Relaxed structures: In2Si2O7

In In2Si2O7, one In atom in 6 was replaced by Co, Mo or Au. All runs used one cell of 33 atoms, in which the atoms and the lattice relaxed.

Co substituting for In in In2Si2O7 (C2/m), 1 in 6, spin-polarized, relaxed in HSE06:
{"group": "C2", "cell": {"a": 12.623, "b": 8.56, "c": 7.159, "beta": 94.01}, "sites": [["Co", "2b", 0, 0.3558, 0.5], ["In", "2b", 0, 0.9748, 0.5], ["In", "4c", 0.1643, 0.8568, 0.1616], ["In", "4c", 0.1659, 0.4714, 0.1727], ["O", "2a", 0, 0.1723, 0], ["O", "4c", 0.0013, 0.5052, 0.7079], ["O", "4c", 0.0056, 0.8176, 0.272], ["O", "4c", 0.0548, 0.1741, 0.6622], ["O", "4c", 0.1067, 0.6574, 0.9987], ["O", "4c", 0.1515, 0.3239, 0.4033], ["O", "4c", 0.1604, 0.0095, 0.3949], ["O", "4c", 0.1691, 0.0095, 0.9306], ["O", "4c", 0.1743, 0.3225, 0.9397], ["O", "4c", 0.1749, 0.683, 0.6747], ["O", "4c", 0.225, 0.6662, 0.334], ["Si", "4c", 0.0663, 0.6623, 0.7776], ["Si", "4c", 0.1029, 0.1696, 0.8792], ["Si", "4c", 0.2248, 0.1694, 0.4514]]}

Co substituting for In in In2Si2O7 (C2/m), 1 in 6, spin-polarized, relaxed in PBEsol:
{"group": "C2", "cell": {"a": 12.629, "b": 8.564, "c": 7.183, "beta": 93.77}, "sites": [["Co", "2b", 0, 0.3573, 0.5], ["In", "2b", 0, 0.9742, 0.5], ["In", "4c", 0.1645, 0.8577, 0.1617], ["In", "4c", 0.1658, 0.4703, 0.1731], ["O", "2a", 0, 0.1717, 0], ["O", "4c", 0.0003, 0.5042, 0.7088], ["O", "4c", 0.0059, 0.8186, 0.2706], ["O", "4c", 0.0548, 0.174, 0.6604], ["O", "4c", 0.1064, 0.6573, 0.0006], ["O", "4c", 0.1523, 0.3257, 0.4053], ["O", "4c", 0.1604, 0.0082, 0.3965], ["O", "4c", 0.1694, 0.008, 0.9288], ["O", "4c", 0.174, 0.3244, 0.9374], ["O", "4c", 0.1747, 0.6825, 0.6747], ["O", "4c", 0.2255, 0.6664, 0.332], ["Si", "4c", 0.066, 0.6621, 0.7794], ["Si", "4c", 0.1033, 0.1694, 0.8775], ["Si", "4c", 0.2247, 0.1694, 0.4529]]}

Co substituting for In in In2Si2O7 (C2/m), 1 in 6, spin-polarized, relaxed in r2SCAN:
{"group": "C2", "cell": {"a": 12.629, "b": 8.553, "c": 7.178, "beta": 94.18}, "sites": [["Co", "2b", 0, 0.3568, 0.5], ["In", "2b", 0, 0.9744, 0.5], ["In", "4c", 0.1644, 0.8574, 0.1618], ["In", "4c", 0.1659, 0.4705, 0.1729], ["O", "2a", 0, 0.1726, 0], ["O", "4c", 0.0009, 0.5051, 0.7088], ["O", "4c", 0.0057, 0.8179, 0.271], ["O", "4c", 0.0543, 0.1737, 0.6622], ["O", "4c", 0.1069, 0.6573, 0.9989], ["O", "4c", 0.1526, 0.3245, 0.4046], ["O", "4c", 0.1607, 0.0093, 0.3958], ["O", "4c", 0.169, 0.0092, 0.9296], ["O", "4c", 0.1741, 0.323, 0.9381], ["O", "4c", 0.1747, 0.6828, 0.6748], ["O", "4c", 0.2244, 0.6661, 0.334], ["Si", "4c", 0.0665, 0.6625, 0.7783], ["Si", "4c", 0.1026, 0.1696, 0.8787], ["Si", "4c", 0.2255, 0.1693, 0.4517]]}

Co substituting for In in In2Si2O7 (C2/m), 1 in 6, spin-polarized, relaxed in r2SCAN+rVV10:
{"group": "C2", "cell": {"a": 12.586, "b": 8.523, "c": 7.172, "beta": 94.18}, "sites": [["Co", "2b", 0, 0.3568, 0.5], ["In", "2b", 0, 0.9735, 0.5], ["In", "4c", 0.1644, 0.858, 0.1616], ["In", "4c", 0.1657, 0.4697, 0.1731], ["O", "2a", 0, 0.1719, 0], ["O", "4c", 0.0011, 0.5047, 0.7092], ["O", "4c", 0.0057, 0.8186, 0.27], ["O", "4c", 0.0541, 0.1735, 0.6617], ["O", "4c", 0.107, 0.6571, 0.9996], ["O", "4c", 0.1522, 0.3251, 0.406], ["O", "4c", 0.1609, 0.0087, 0.3966], ["O", "4c", 0.1692, 0.0085, 0.9284], ["O", "4c", 0.1739, 0.3235, 0.9374], ["O", "4c", 0.1751, 0.6841, 0.6757], ["O", "4c", 0.224, 0.6661, 0.3337], ["Si", "4c", 0.0666, 0.6625, 0.7791], ["Si", "4c", 0.1026, 0.1693, 0.878], ["Si", "4c", 0.2255, 0.1695, 0.4524]]}

Mo substituting for In in In2Si2O7 (C2/m), 1 in 6, spin-polarized, relaxed in HSE06:
{"group": "C2", "cell": {"a": 12.611, "b": 8.643, "c": 7.229, "beta": 94.11}, "sites": [["In", "2b", 0, 0.9706, 0.5], ["In", "4c", 0.1642, 0.4749, 0.1686], ["In", "4c", 0.1673, 0.8583, 0.165], ["Mo", "2b", 0, 0.3498, 0.5], ["O", "2a", 0, 0.1631, 0], ["O", "4c", 0.0007, 0.5101, 0.2766], ["O", "4c", 0.0067, 0.8208, 0.2705], ["O", "4c", 0.054, 0.165, 0.6689], ["O", "4c", 0.1088, 0.6652, 0.9995], ["O", "4c", 0.1552, 0.3229, 0.3986], ["O", "4c", 0.1619, 0.0114, 0.3943], ["O", "4c", 0.1705, 0.6804, 0.6711], ["O", "4c", 0.1716, 0.321, 0.9398], ["O", "4c", 0.173, 0.01, 0.9354], ["O", "4c", 0.2255, 0.667, 0.3352], ["Si", "4c", 0.0646, 0.6669, 0.7824], ["Si", "4c", 0.1036, 0.1653, 0.8832], ["Si", "4c", 0.2278, 0.1689, 0.4497]]}

Mo substituting for In in In2Si2O7 (C2/m), 1 in 6, spin-polarized, relaxed in PBEsol:
{"group": "C2", "cell": {"a": 12.59, "b": 8.649, "c": 7.252, "beta": 94.06}, "sites": [["In", "2b", 0, 0.9689, 0.5], ["In", "4c", 0.1647, 0.4736, 0.1689], ["In", "4c", 0.167, 0.8588, 0.1644], ["Mo", "2b", 0, 0.3505, 0.5], ["O", "2a", 0, 0.1655, 0], ["O", "4c", 0.0004, 0.5083, 0.2787], ["O", "4c", 0.007, 0.8214, 0.2685], ["O", "4c", 0.0529, 0.1661, 0.6666], ["O", "4c", 0.1083, 0.6638, 0.001], ["O", "4c", 0.1535, 0.3236, 0.4004], ["O", "4c", 0.162, 0.0094, 0.3961], ["O", "4c", 0.1713, 0.6832, 0.672], ["O", "4c", 0.1721, 0.3227, 0.9373], ["O", "4c", 0.1723, 0.0086, 0.9329], ["O", "4c", 0.2264, 0.6671, 0.3335], ["Si", "4c", 0.0645, 0.6661, 0.7831], ["Si", "4c", 0.1037, 0.166, 0.8812], ["Si", "4c", 0.2271, 0.1688, 0.4507]]}

Mo substituting for In in In2Si2O7 (C2/m), 1 in 6, spin-polarized, relaxed in r2SCAN:
{"group": "C2", "cell": {"a": 12.605, "b": 8.637, "c": 7.252, "beta": 94.33}, "sites": [["In", "2b", 0, 0.9698, 0.5], ["In", "4c", 0.1644, 0.4743, 0.1684], ["In", "4c", 0.1674, 0.859, 0.1651], ["Mo", "2b", 0, 0.3508, 0.5], ["O", "2a", 0, 0.1635, 0], ["O", "4c", 0.0009, 0.51, 0.2752], ["O", "4c", 0.0066, 0.8213, 0.2691], ["O", "4c", 0.0534, 0.1648, 0.6688], ["O", "4c", 0.1092, 0.6653, 0.9995], ["O", "4c", 0.1555, 0.3229, 0.3991], ["O", "4c", 0.1622, 0.0108, 0.3955], ["O", "4c", 0.1702, 0.6804, 0.671], ["O", "4c", 0.1714, 0.3215, 0.9383], ["O", "4c", 0.1728, 0.0097, 0.9344], ["O", "4c", 0.2251, 0.667, 0.3353], ["Si", "4c", 0.0648, 0.6669, 0.7831], ["Si", "4c", 0.1032, 0.1654, 0.8827], ["Si", "4c", 0.2283, 0.1687, 0.45]]}

Mo substituting for In in In2Si2O7 (C2/m), 1 in 6, spin-polarized, relaxed in r2SCAN+rVV10:
{"group": "C2", "cell": {"a": 12.565, "b": 8.605, "c": 7.247, "beta": 94.36}, "sites": [["In", "2b", 0, 0.969, 0.5], ["In", "4c", 0.1644, 0.4736, 0.1684], ["In", "4c", 0.1674, 0.8596, 0.1651], ["Mo", "2b", 0, 0.3514, 0.5], ["O", "2a", 0, 0.1633, 0], ["O", "4c", 0.0009, 0.5094, 0.2744], ["O", "4c", 0.0067, 0.8219, 0.2682], ["O", "4c", 0.0531, 0.1647, 0.6684], ["O", "4c", 0.1094, 0.6653, 0.0001], ["O", "4c", 0.1555, 0.3234, 0.3998], ["O", "4c", 0.1623, 0.0101, 0.3965], ["O", "4c", 0.1702, 0.6809, 0.6712], ["O", "4c", 0.1714, 0.322, 0.9374], ["O", "4c", 0.1728, 0.009, 0.9334], ["O", "4c", 0.2249, 0.6671, 0.3348], ["Si", "4c", 0.0648, 0.667, 0.7839], ["Si", "4c", 0.1032, 0.1653, 0.882], ["Si", "4c", 0.2284, 0.1687, 0.4506]]}

Au substituting for In in In2Si2O7 (C2/m), 1 in 6, relaxed in HSE06:
{"group": "C2", "cell": {"a": 12.871, "b": 8.636, "c": 7.183, "beta": 95.87}, "sites": [["Au", "2b", 0, 0.3581, 0.5], ["In", "2b", 0, 0.9759, 0.5], ["In", "4c", 0.1632, 0.8591, 0.1686], ["In", "4c", 0.1746, 0.4781, 0.1636], ["O", "2a", 0, 0.2081, 0], ["O", "4c", 0.0028, 0.8153, 0.2785], ["O", "4c", 0.0109, 0.5041, 0.2799], ["O", "4c", 0.0467, 0.1776, 0.6689], ["O", "4c", 0.1081, 0.6641, 0.9952], ["O", "4c", 0.1568, 0.0119, 0.3964], ["O", "4c", 0.1597, 0.6293, 0.657], ["O", "4c", 0.1609, 0.0216, 0.9425], ["O", "4c", 0.178, 0.3314, 0.929], ["O", "4c", 0.1841, 0.3181, 0.3684], ["O", "4c", 0.2275, 0.6684, 0.3341], ["Si", "4c", 0.0624, 0.6565, 0.7747], ["Si", "4c", 0.1007, 0.1836, 0.8871], ["Si", "4c", 0.2354, 0.1599, 0.4421]]}

Au substituting for In in In2Si2O7 (C2/m), 1 in 6, relaxed in PBEsol:
{"group": "C2", "cell": {"a": 12.837, "b": 8.654, "c": 7.2, "beta": 95.59}, "sites": [["Au", "2b", 0, 0.3585, 0.5], ["In", "2b", 0, 0.9753, 0.5], ["In", "4c", 0.1628, 0.8596, 0.1688], ["In", "4c", 0.1747, 0.4774, 0.1639], ["O", "2a", 0, 0.2113, 0], ["O", "4c", 0.0032, 0.8165, 0.2766], ["O", "4c", 0.0124, 0.5032, 0.2771], ["O", "4c", 0.0472, 0.1765, 0.6679], ["O", "4c", 0.1078, 0.6641, 0.9968], ["O", "4c", 0.1568, 0.0103, 0.3984], ["O", "4c", 0.1587, 0.628, 0.6554], ["O", "4c", 0.1611, 0.021, 0.9417], ["O", "4c", 0.1785, 0.3334, 0.9274], ["O", "4c", 0.1834, 0.3186, 0.3706], ["O", "4c", 0.2287, 0.6684, 0.332], ["Si", "4c", 0.0616, 0.6562, 0.7762], ["Si", "4c", 0.1013, 0.1843, 0.8861], ["Si", "4c", 0.2352, 0.1598, 0.4435]]}

Au substituting for In in In2Si2O7 (C2/m), 1 in 6, relaxed in r2SCAN:
{"group": "C2", "cell": {"a": 12.827, "b": 8.647, "c": 7.201, "beta": 95.88}, "sites": [["Au", "2b", 0, 0.359, 0.5], ["In", "2b", 0, 0.9757, 0.5], ["In", "4c", 0.163, 0.8597, 0.169], ["In", "4c", 0.1747, 0.4779, 0.1631], ["O", "2a", 0, 0.2111, 0], ["O", "4c", 0.0028, 0.8155, 0.2778], ["O", "4c", 0.0123, 0.5042, 0.2761], ["O", "4c", 0.047, 0.1764, 0.6693], ["O", "4c", 0.1088, 0.6648, 0.9946], ["O", "4c", 0.157, 0.0111, 0.3982], ["O", "4c", 0.1585, 0.6268, 0.6548], ["O", "4c", 0.1608, 0.0224, 0.9428], ["O", "4c", 0.1781, 0.3326, 0.9272], ["O", "4c", 0.1845, 0.317, 0.3675], ["O", "4c", 0.2276, 0.6685, 0.3338], ["Si", "4c", 0.0622, 0.6564, 0.7753], ["Si", "4c", 0.1007, 0.1846, 0.8869], ["Si", "4c", 0.2359, 0.1593, 0.4429]]}

Au substituting for In in In2Si2O7 (C2/m), 1 in 6, relaxed in r2SCAN+rVV10:
{"group": "C2", "cell": {"a": 12.77, "b": 8.626, "c": 7.192, "beta": 95.87}, "sites": [["Au", "2b", 0, 0.3591, 0.5], ["In", "2b", 0, 0.9752, 0.5], ["In", "4c", 0.1625, 0.8601, 0.169], ["In", "4c", 0.1748, 0.4776, 0.1629], ["O", "2a", 0, 0.2141, 0], ["O", "4c", 0.0027, 0.8157, 0.2773], ["O", "4c", 0.013, 0.5037, 0.2755], ["O", "4c", 0.0464, 0.1764, 0.6692], ["O", "4c", 0.1091, 0.6649, 0.9946], ["O", "4c", 0.1569, 0.0102, 0.3995], ["O", "4c", 0.158, 0.6253, 0.6534], ["O", "4c", 0.1604, 0.0226, 0.9428], ["O", "4c", 0.1784, 0.3338, 0.9259], ["O", "4c", 0.1845, 0.3167, 0.3674], ["O", "4c", 0.2279, 0.6686, 0.3329], ["Si", "4c", 0.0621, 0.6559, 0.7755], ["Si", "4c", 0.1007, 0.1854, 0.8864], ["Si", "4c", 0.2359, 0.1589, 0.4438]]}
